Relaxed structures: ScPdGa

Films of ScPdGa with (10-10) faces were cut to different thicknesses. Each has the bulk's composition, and bare surfaces. Indices refer to the conventional cell of the ordered crystal (P-62m). The in-plane lattice was held at the bulk's, and all atoms relaxed.

ScPdGa (P-62m), relaxed in PBEsol (VASP):
{"group": "P-62m", "cell": {"a": 7.257, "c": 3.314}, "sites": [["Ga", "3g", 0, 0.7258, 0.5], ["Pd", "1a", 0, 0, 0], ["Pd", "2d", "1/3", "2/3", 0.5], ["Sc", "3f", 0, 0.3958, 0]]}

The (10-10) surface of ScPdGa (P-62m), 6.3 Å film, relaxed in r2SCAN (VASP):
9
Lattice="7.3043 0 0 0 3.3516 0 0 0 17.9758" pbc="T T F"
Sc 2.232 0 6.676
Pd 0 1.676 7.003
Ga 4.679 1.676 7.101
Pd 3.625 0 8.988
Sc 6.474 0 8.988
Ga 1.644 1.676 8.988
Ga 4.679 1.676 10.875
Pd 0 1.676 10.973
Sc 2.232 0 11.299

The (10-10) surface of ScPdGa (P-62m), 6.3 Å film, relaxed in PBEsol (VASP):
9
Lattice="7.2573 0 0 0 3.3142 0 0 0 17.9758" pbc="T T F"
Sc 2.203 0 6.686
Pd 0.002 1.657 7.004
Ga 4.652 1.657 7.108
Pd 3.605 0 8.988
Sc 6.45 0 8.988
Ga 1.631 1.657 8.988
Ga 4.652 1.657 10.868
Pd 0.002 1.657 10.972
Sc 2.203 0 11.289

The (10-10) surface of ScPdGa (P-62m), 12.6 Å film, relaxed in r2SCAN (VASP):
18
Lattice="7.3043 0 0 0 3.3516 0 0 0 24.261" pbc="T T F"
Sc 2.265 0 6.677
Pd 0.012 1.676 6.959
Ga 4.665 1.676 7.036
Sc 6.492 0 8.935
Pd 3.637 0 9.028
Ga 1.648 1.676 9.007
Ga 4.646 1.676 10.717
Pd 7.298 1.676 11.042
Sc 2.207 0 11.51
Sc 5.859 0 12.751
Pd 3.646 1.676 13.219
Ga 0.994 1.676 13.544
Pd 7.289 0 15.233
Sc 2.839 0 15.326
Ga 5.3 1.676 15.254
Ga 1.012 1.676 17.225
Pd 3.665 1.676 17.302
Sc 5.917 0 17.584

The (10-10) surface of ScPdGa (P-62m), 12.6 Å film, relaxed in PBEsol (VASP):
18
Lattice="7.2573 0 0 0 3.3142 0 0 0 24.261" pbc="T T F"
Sc 2.224 0 6.714
Pd 0.006 1.657 6.992
Ga 4.643 1.657 7.065
Pd 3.624 0 9.023
Sc 6.464 0 8.968
Ga 1.637 1.657 9.035
Ga 4.617 1.657 10.724
Pd 7.249 1.657 11.059
Sc 2.195 0 11.506
Sc 5.823 0 12.755
Pd 3.621 1.657 13.202
Ga 0.988 1.657 13.537
Pd 7.252 0 15.238
Ga 5.266 1.657 15.226
Sc 2.836 0 15.293
Ga 1.014 1.657 17.196
Pd 3.634 1.657 17.269
Sc 5.852 0 17.547

The (10-10) surface of ScPdGa (P-62m), 18.9 Å film, relaxed in r2SCAN (VASP):
27
Lattice="7.3043 0 0 0 3.3516 0 0 0 30.5461" pbc="T T F"
Sc 2.27 0 6.667
Pd 0.019 1.676 6.945
Ga 4.676 1.676 7.034
Sc 6.503 0 8.925
Pd 3.635 0 9.017
Ga 1.646 1.676 8.999
Ga 4.661 1.676 10.698
Pd 7.298 1.676 11.035
Sc 2.195 0 11.49
Sc 5.864 0 12.768
Pd 3.646 1.676 13.177
Ga 0.98 1.676 13.537
Sc 2.874 0 15.273
Pd 7.302 0 15.273
Ga 5.3 1.676 15.273
Ga 0.98 1.676 17.009
Pd 3.646 1.676 17.369
Sc 5.864 0 17.778
Sc 2.195 0 19.056
Pd 7.298 1.676 19.511
Ga 4.661 1.676 19.848
Pd 3.635 0 21.529
Ga 1.646 1.676 21.547
Sc 6.503 0 21.621
Ga 4.676 1.676 23.512
Pd 0.019 1.676 23.601
Sc 2.27 0 23.879

The (10-10) surface of ScPdGa (P-62m), 18.9 Å film, relaxed in PBEsol (VASP):
27
Lattice="7.2573 0 0 0 3.3142 0 0 0 30.5461" pbc="T T F"
Sc 2.225 0 6.708
Pd 0.009 1.657 6.981
Ga 4.648 1.657 7.067
Pd 3.62 0 9.022
Sc 6.474 0 8.964
Ga 1.635 1.657 9.032
Ga 4.629 1.657 10.718
Pd 7.251 1.657 11.061
Sc 2.189 0 11.5
Sc 5.826 0 12.782
Pd 3.625 1.657 13.185
Ga 0.978 1.657 13.54
Pd 0.002 0 15.273
Sc 2.859 0 15.273
Ga 5.267 1.657 15.273
Ga 0.978 1.657 17.006
Pd 3.625 1.657 17.361
Sc 5.826 0 17.765
Sc 2.189 0 19.046
Pd 7.251 1.657 19.485
Ga 4.629 1.657 19.828
Pd 3.62 0 21.524
Ga 1.635 1.657 21.514
Sc 6.474 0 21.582
Ga 4.648 1.657 23.479
Pd 0.009 1.657 23.565
Sc 2.225 0 23.839
